Relaxed structures: InGaO3

In InGaO3, one Ga atom in 8 was replaced by Zn, Cd or Sn. All runs used one cell of 40 atoms, in which the atoms and the lattice relaxed.

Zn substituting for Ga in InGaO3 (R-3), 1 in 8, spin-polarized, relaxed in PBE (VASP):
{"group": "R3", "cell": {"a": 10.636, "c": 14.313}, "sites": [["Ga", "3a", 0, 0, 0.851], ["Ga", "9b", 0.1664, 0.8331, 0.4824], ["Ga", "9b", 0.1669, 0.8328, 0.1841], ["In", "3a", 0, 0, 0.3591], ["In", "3a", 0, 0, 0.6379], ["In", "9b", 0.0009, 0.5002, 0.362], ["In", "9b", 0.0013, 0.5014, 0.6379], ["O", "9b", 0.0117, 0.1896, 0.5785], ["O", "9b", 0.0117, 0.6907, 0.5781], ["O", "9b", 0.0128, 0.1593, 0.2474], ["O", "9b", 0.0224, 0.3449, 0.0888], ["O", "9b", 0.0254, 0.8394, 0.0873], ["O", "9b", 0.1549, 0.1429, 0.755], ["O", "9b", 0.1561, 0.6774, 0.0881], ["O", "9b", 0.1781, 0.0238, 0.9122], ["Zn", "3a", 0, 0, 0.1468]]}

Cd substituting for Ga in InGaO3 (R-3), 1 in 8, spin-polarized, relaxed in PBE (VASP):
{"group": "R3", "cell": {"a": 10.709, "c": 14.358}, "sites": [["Cd", "3a", 0, 0, 0.1411], ["Ga", "3a", 0, 0, 0.8516], ["Ga", "9b", 0.1667, 0.833, 0.4818], ["Ga", "9b", 0.169, 0.8296, 0.1842], ["In", "3a", 0, 0, 0.3592], ["In", "3a", 0, 0, 0.6386], ["In", "9b", 0.0001, 0.5014, 0.6367], ["In", "9b", 0.0051, 0.5012, 0.3605], ["O", "9b", 0.0124, 0.6918, 0.5775], ["O", "9b", 0.0126, 0.1884, 0.5786], ["O", "9b", 0.0178, 0.1671, 0.2512], ["O", "9b", 0.0211, 0.3434, 0.0903], ["O", "9b", 0.0265, 0.8254, 0.0849], ["O", "9b", 0.1545, 0.1413, 0.7553], ["O", "9b", 0.158, 0.6758, 0.0888], ["O", "9b", 0.1776, 0.0235, 0.9134]]}

Sn substituting for Ga in InGaO3 (R-3), 1 in 8, relaxed in PBE (VASP):
{"group": "R3", "cell": {"a": 10.705, "c": 14.436}, "sites": [["Ga", "3a", 0, 0, 0.8512], ["Ga", "9b", 0.1674, 0.3356, 0.4821], ["Ga", "9b", 0.1698, 0.8285, 0.1843], ["In", "3a", 0, 0, 0.3689], ["In", "3a", 0, 0, 0.6398], ["In", "9b", 0.0044, 0.5001, 0.36], ["In", "9b", 0.166, 0.8322, 0.9704], ["O", "9b", 0.0119, 0.6546, 0.2447], ["O", "9b", 0.0125, 0.1884, 0.5779], ["O", "9b", 0.0163, 0.1596, 0.2465], ["O", "9b", 0.0214, 0.8379, 0.0866], ["O", "9b", 0.0245, 0.3451, 0.0885], ["O", "9b", 0.1538, 0.6773, 0.0884], ["O", "9b", 0.1545, 0.1427, 0.7553], ["O", "9b", 0.1777, 0.4885, 0.5787], ["Sn", "3a", 0, 0, 0.1497]]}
